Relaxed structures: TaN

Films of TaN with (11-20) faces were cut to different thicknesses. Each has the bulk's composition, and bare surfaces. The in-plane lattice was held at the bulk's, and all atoms relaxed.

The (11-20) surface of TaN (P-6m2), 10.3 Å film, relaxed in PBE (VASP):
14
Lattice="2.8999 0 0 0 5.1131 0 0 0 21.8529" pbc="T T F"
Ta 1.45 2.666 6.587
N 0 4.137 6.649
Ta 1.45 5.107 7.939
N 0 1.691 7.954
Ta 1.45 2.562 9.448
N 0 4.277 9.461
Ta 1.45 0.015 10.926
N 0 1.712 10.926
Ta 1.45 2.562 12.404
N 0 4.277 12.392
N 0 1.691 13.899
Ta 1.45 5.107 13.913
N 0 4.137 15.204
Ta 1.45 2.666 15.266
